Y5GaGe3 (Cm)

This crystal was derived from La5Si4 (C2/m) by replacing Si by Ga, then replacing La by Y, then replacing 75% of the Ga by Ge in an ordered pattern.

Our DFT code relaxed the cell in r2SCAN, with our DFT code's soft PAW datasets, plane waves to 500 eV, Gaussian smearing of 0.1 eV. A copy was also relaxed with the hybrid HSE06 (our DFT code), PBEsol (our DFT code) and the machine-learned potential MACE-MPA-0.

Computing times, on virtual CPUs of a shared AMD EPYC server
Method | k-points | One run
r2SCAN (our DFT code) | 8×8×4 | 2.2 min on 1 CPU
r2SCAN (VASP) | 8×8×4 | not given
PBEsol (our DFT code) | 8×8×4 | 87 s on 1 CPU
r2SCAN+D3(BJ)-ATM (our DFT code) | 8×8×4 | 76 s on 1 CPU
HSE06 (our DFT code) | 8×8×4 | 85 s on 8 CPUs
MACE-MPA-0 | n/a | under 1 s on 1 CPU
One run is the wall time to compute the 9-atom cell from scratch, at fixed geometry with those k-points, plus any analysis of its bands, orbitals and charges, which differs between methods.

HSE06 tends to make a metal's bands too wide and its moments too large, so a GGA is often nearer to measurement. The density of states is a broadened average over interpolated bands, and can be 20% or more from the value at the Fermi level itself.

Method | Formation energy (eV/atom) | Volume per atom (Å³) | Bulk modulus (GPa) | Density of states within 0.4 eV of E_F (states/eV per atom)
r2SCAN | −0.879 | 24.00 | n/a | 0.64
HSE06 | −0.878 | 24.01 | n/a | 0.55
PBEsol | −0.842 | 23.17 | n/a | 0.69
MACE-MPA-0 | −0.789 | 24.16 | 66 | n/a

It has no band gap in r2SCAN, and the states at the Fermi level are mainly Y d. It has none in HSE06 either.

At 0 K, MACE-MPA-0 finds no imaginary vibration in a supercell of 36 atoms. Its r2SCAN energy of mixing from Y5Ga4 and Y5Ge4 in the C2/m structure is −20 meV/atom.

The crystal is monoclinic (Cm). Its primitive cell in POSCAR format:
Y5GaGe3
1.0
5.4507 -2.157 0.0272
5.4507 2.157 0.0272
-3.7122 0 9.1662
Ge Ga Y
3 1 5
Direct
0.378 0.378 0.3946
0.4531 0.4531 0.1675
0.5484 0.5484 0.8311
0.6233 0.6233 0.6078
0.9976 0.9976 0.998
0.0997 0.0997 0.3876
0.9004 0.9004 0.6091
0.2444 0.2444 0.8306
0.7552 0.7552 0.1738